Relaxed structures: CuNiSe2

One point defect at a time was put into CuNiSe2: Ni vacancy (next to 3 Ni and 3 Se); Se-on-Cu antisite (site 1 of 3). The perfect cell has 36 atoms. Its lattice was held, and the atoms relaxed.

CuNiSe2 (P3m1), relaxed in r2SCAN (VASP):
{"group": "P3m1", "cell": {"a": 3.807, "c": 17.529}, "sites": [["Cu", "1a", 0, 0, 0.3948], ["Cu", "1a", 0, 0, 0.7055], ["Cu", "1c", "2/3", "1/3", 0.8959], ["Ni", "1a", 0, 0, 0.1244], ["Ni", "1c", "2/3", "1/3", 0.2062], ["Ni", "1c", "2/3", "1/3", 0.6247], ["Se", "1a", 0, 0, 0.2573], ["Se", "1b", "1/3", "2/3", 0.0813], ["Se", "1b", "1/3", "2/3", 0.436], ["Se", "1b", "1/3", "2/3", 0.5783], ["Se", "1b", "1/3", "2/3", 0.9368], ["Se", "1c", "2/3", "1/3", 0.7589]]}

CuNiSe2 (P3m1), relaxed in PBEsol (VASP):
{"group": "P3m1", "cell": {"a": 3.776, "c": 17.462}, "sites": [["Cu", "1a", 0, 0, 0.3945], ["Cu", "1a", 0, 0, 0.7038], ["Cu", "1c", "2/3", "1/3", 0.8955], ["Ni", "1a", 0, 0, 0.1248], ["Ni", "1c", "2/3", "1/3", 0.205], ["Ni", "1c", "2/3", "1/3", 0.6248], ["Se", "1a", 0, 0, 0.2578], ["Se", "1b", "1/3", "2/3", 0.0828], ["Se", "1b", "1/3", "2/3", 0.4356], ["Se", "1b", "1/3", "2/3", 0.5795], ["Se", "1b", "1/3", "2/3", 0.9366], ["Se", "1c", "2/3", "1/3", 0.7594]]}

A neutral Ni vacancy (next to 3 Ni and 3 Se) in CuNiSe2 (P3m1), 36-atom cell, relaxed in r2SCAN (VASP):
{"group": "P31m", "cell": {"a": 6.594, "c": 17.529}, "sites": [["Cu", "1a", 0, 0, 0.8953], ["Cu", "2b", "1/3", "2/3", 0.8969], ["Cu", "3c", 0, 0.666, 0.7056], ["Cu", "3c", 0, 0.6685, 0.3923], ["Ni", "1a", 0, 0, 0.6246], ["Ni", "2b", "1/3", "2/3", 0.2046], ["Ni", "2b", "1/3", "2/3", 0.6249], ["Ni", "3c", 0, 0.6667, 0.1258], ["Se", "1a", 0, 0, 0.7588], ["Se", "2b", "1/3", "2/3", 0.7593], ["Se", "3c", 0, 0.332, 0.9381], ["Se", "3c", 0, 0.3329, 0.0823], ["Se", "3c", 0, 0.3333, 0.5779], ["Se", "3c", 0, 0.334, 0.4356], ["Se", "3c", 0, 0.6374, 0.2573]]}

A neutral Ni vacancy (next to 3 Ni and 3 Se) in CuNiSe2 (P3m1), 36-atom cell, relaxed in PBEsol (VASP):
{"group": "P31m", "cell": {"a": 6.54, "c": 17.462}, "sites": [["Cu", "1a", 0, 0, 0.8951], ["Cu", "2b", "1/3", "2/3", 0.8965], ["Cu", "3c", 0, 0.6662, 0.7039], ["Cu", "3c", 0, 0.6689, 0.3921], ["Ni", "1a", 0, 0, 0.6248], ["Ni", "2b", "1/3", "2/3", 0.2021], ["Ni", "2b", "1/3", "2/3", 0.6251], ["Ni", "3c", 0, 0.669, 0.1263], ["Se", "1a", 0, 0, 0.7594], ["Se", "2b", "1/3", "2/3", 0.7598], ["Se", "3c", 0, 0.3321, 0.9379], ["Se", "3c", 0, 0.3334, 0.5791], ["Se", "3c", 0, 0.334, 0.084], ["Se", "3c", 0, 0.3343, 0.4349], ["Se", "3c", 0, 0.6319, 0.2579]]}

A neutral Se-on-Cu antisite (site 1 of 3) in CuNiSe2 (P3m1), 36-atom cell, relaxed in r2SCAN (VASP):
{"group": "P31m", "cell": {"a": 6.594, "c": 17.529}, "sites": [["Cu", "1a", 0, 0, 0.3969], ["Cu", "2b", "1/3", "2/3", 0.3928], ["Cu", "2b", "1/3", "2/3", 0.6978], ["Cu", "3c", 0, 0.3307, 0.8974], ["Ni", "1a", 0, 0, 0.1254], ["Ni", "2b", "1/3", "2/3", 0.1245], ["Ni", "3c", 0, 0.3117, 0.6274], ["Ni", "3c", 0, 0.332, 0.2064], ["Se", "1a", 0, 0, 0.2586], ["Se", "1a", 0, 0, 0.6961], ["Se", "2b", "1/3", "2/3", 0.257], ["Se", "3c", 0, 0.3944, 0.7641], ["Se", "3c", 0, 0.6499, 0.5762], ["Se", "3c", 0, 0.6642, 0.4345], ["Se", "3c", 0, 0.6659, 0.938], ["Se", "3c", 0, 0.6676, 0.0823]]}

A neutral Se-on-Cu antisite (site 1 of 3) in CuNiSe2 (P3m1), 36-atom cell, relaxed in PBEsol (VASP):
{"group": "P31m", "cell": {"a": 6.54, "c": 17.462}, "sites": [["Cu", "1a", 0, 0, 0.3956], ["Cu", "2b", "1/3", "2/3", 0.3926], ["Cu", "2b", "1/3", "2/3", 0.6964], ["Cu", "3c", 0, 0.3298, 0.8973], ["Ni", "1a", 0, 0, 0.1255], ["Ni", "2b", "1/3", "2/3", 0.1248], ["Ni", "3c", 0, 0.3156, 0.6273], ["Ni", "3c", 0, 0.3323, 0.205], ["Se", "1a", 0, 0, 0.2587], ["Se", "1a", 0, 0, 0.6976], ["Se", "2b", "1/3", "2/3", 0.2574], ["Se", "3c", 0, 0.3902, 0.7644], ["Se", "3c", 0, 0.6518, 0.5773], ["Se", "3c", 0, 0.6648, 0.4341], ["Se", "3c", 0, 0.6649, 0.9378], ["Se", "3c", 0, 0.6674, 0.0836]]}
